TaCo5 (C2/m)

TaCo5 was derived from TaPt5 (C2/m) by replacing Pt by Co.

Method
The DFT code relaxed the cell in r2SCAN, with the DFT code's soft PAW datasets, plane waves to 500 eV, Gaussian smearing of 0.1 eV. A copy was also relaxed with the hybrid HSE06 and PBEsol.

Computing times, on virtual CPUs of a shared AMD EPYC server
Method | k-points | One run
r2SCAN | 11×11×7 | 2.4 min on 2 CPUs
PBEsol | 11×11×7 | 2 min on 1 CPU
r2SCAN+rVV10 | 11×11×7 | 71 s on 2 CPUs
HSE06 | 9×9×6 | 58 s on 12 CPUs
One run is the wall time to compute the 6-atom cell from scratch, at fixed geometry with those k-points, plus any analysis of its bands, orbitals and charges, which differs between methods.

r2SCAN tends to overstate a metal's moments. HSE06 tends to make a metal's bands too wide and its moments too large, so a GGA is often nearer to measurement. The density of states is a broadened average over interpolated bands, and can be 20% or more from the value at the Fermi level itself. Bulk TaCo5 was computed with parallel spins. At its relaxed geometry under PBEsol, one antiparallel start ends about 25 meV per magnetic atom higher, and no other order was tried. That test may not hold for r2SCAN, which finds much larger moments.

Structure
data_TaCo5
_symmetry_space_group_name_H-M 'C2/m'
_symmetry_Int_Tables_number 12
_cell_length_a 8.039
_cell_length_b 3.617
_cell_length_c 5.103
_cell_angle_alpha 90
_cell_angle_beta 108.12
_cell_angle_gamma 90
loop_
_atom_site_label
_atom_site_fract_x
_atom_site_fract_y
_atom_site_fract_z
Ta1 0 0 0
Co1 0 0 0.5
Co2 0.3385 0 0.185
Co3 0.3225 0 0.6504

Properties
Property | r2SCAN | HSE06 | PBEsol
Formation energy (eV/atom) | −0.001 | n/a | −0.084
Spin moment per atom (μB) | 1.12 | 1.41 | 0.83
Volume per atom (Å³) | 11.75 | n/a | 11.32
Bulk modulus (GPa) | 206 | n/a | 240
Density of states at E_F (states/eV per atom) | 0.81 | 0.27 | 1.15
Shear modulus (GPa) | 85 | n/a | 105

It has no band gap in r2SCAN, and the states at the Fermi level are mainly Co d. It has none in HSE06 either.

Stability
At 0 K, PBEsol finds no imaginary vibration at the zone centre.